Relaxed structures: BaPd2P2

In BaPd2P2, every P atom was replaced by Sb or Bi. Each began in the structure of BaPd2P2, and the atoms and the lattice relaxed within its symmetry.

BaPd2P2 (P4/mmm), relaxed in LAK (VASP):
{"group": "P4/mmm", "cell": {"a": 4.381, "c": 5.791}, "sites": [["Ba", "1a", 0, 0, 0], ["P", "2h", 0.5, 0.5, 0.2991], ["Pd", "2e", 0, 0.5, 0.5]]}

BaPd2P2 (P4/mmm), relaxed in rev-vdW-DF2 (CP2K):
{"group": "P4/mmm", "cell": {"a": 4.294, "c": 5.647}, "sites": [["Ba", "1a", 0, 0, 0], ["P", "2h", 0.5, 0.5, 0.2807], ["Pd", "2e", 0, 0.5, 0.5]]}

BaPd2Sb2 (P4/mmm), relaxed in r2SCAN (VASP):
{"group": "P4/mmm", "cell": {"a": 4.554, "c": 6.242}, "sites": [["Ba", "1a", 0, 0, 0], ["Pd", "2e", 0, 0.5, 0.5], ["Sb", "2h", 0.5, 0.5, 0.2623]]}

BaPd2Sb2 (P4/mmm), relaxed in rev-vdW-DF2 (CP2K):
{"group": "P4/mmm", "cell": {"a": 4.6, "c": 6.272}, "sites": [["Ba", "1a", 0, 0, 0], ["Pd", "2e", 0, 0.5, 0.5], ["Sb", "2h", 0.5, 0.5, 0.2547]]}

BaPd2Bi2 (P4/mmm), unstable to distortion according to a learned potential, relaxed in LAK (VASP):
{"group": "P4/mmm", "cell": {"a": 4.79, "c": 6.583}, "sites": [["Ba", "1a", 0, 0, 0], ["Bi", "2h", 0.5, 0.5, 0.2587], ["Pd", "2e", 0, 0.5, 0.5]]}

BaPd2Bi2 (P4/mmm), unstable to distortion according to a learned potential, relaxed in rev-vdW-DF2 (CP2K):
{"group": "P4/mmm", "cell": {"a": 4.691, "c": 6.538}, "sites": [["Ba", "1a", 0, 0, 0], ["Bi", "2h", 0.5, 0.5, 0.2523], ["Pd", "2e", 0, 0.5, 0.5]]}
